Relaxed structures: Pu2O2S

Films of Pu2O2S were cut with (11-20) or (10-11) faces. Each has the bulk's composition, and bare surfaces. The in-plane lattice was held at the bulk's, and all atoms relaxed.

Pu2O2S (P-3m1), spin-polarized, relaxed in PBEsol (our DFT code):
{"group": "P-3m1", "cell": {"a": 3.811, "c": 6.542}, "sites": [["O", "2d", "1/3", "2/3", 0.6289], ["Pu", "2d", "1/3", "2/3", 0.2744], ["S", "1a", 0, 0, 0]]}

Pu2O2S (P-3m1), spin-polarized, relaxed in r2SCAN (VASP):
{"group": "P-3m1", "cell": {"a": 3.915, "c": 6.677}, "sites": [["O", "2d", "1/3", "2/3", 0.6271], ["Pu", "2d", "1/3", "2/3", 0.2766], ["S", "1a", 0, 0, 0]]}

The (11-20) surface of Pu2O2S (P-3m1), 7.6 Å film, spin-polarized, relaxed in PBEsol (our DFT code):
20
Lattice="6.5418 0 0 0 6.6008 0 0 0 18.7163" pbc="T T F"
S 0 3.3 6.465
O 2.486 1.052 6.568
Pu 4.674 1.074 6.649
Pu 1.868 5.527 6.649
O 4.056 5.549 6.568
Pu 1.767 2.203 8.337
Pu 4.775 4.397 8.337
S 0 0 8.397
O 4.122 2.195 8.431
O 2.42 4.406 8.431
O 2.42 1.106 10.285
S 0 3.3 10.319
O 4.122 5.495 10.285
Pu 4.775 1.097 10.38
Pu 1.767 5.504 10.38
Pu 1.868 2.226 12.067
O 4.056 2.249 12.148
O 2.486 4.352 12.148
Pu 4.674 4.375 12.067
S 0 0 12.251

The (10-11) surface of Pu2O2S (P-3m1), 8.8 Å film, spin-polarized, relaxed in PBEsol (our DFT code):
15
Lattice="3.811 0 0 -1.9055 7.3272 0 0 0 21.205" pbc="T T F"
Pu 0 6.267 6.726
O 0 4.321 7.579
S 1.905 1.422 7.752
O 1.905 6.215 7.763
Pu 1.905 4.016 8.745
Pu 0 0.427 9.519
O 1.905 5.611 10.401
S 0 2.973 10.603
O 1.905 0.335 10.804
Pu 0 5.519 11.686
Pu 1.905 1.93 12.46
O 0 7.059 13.442
S 1.905 4.524 13.453
O 0 1.625 13.626
Pu 1.905 7.006 14.479
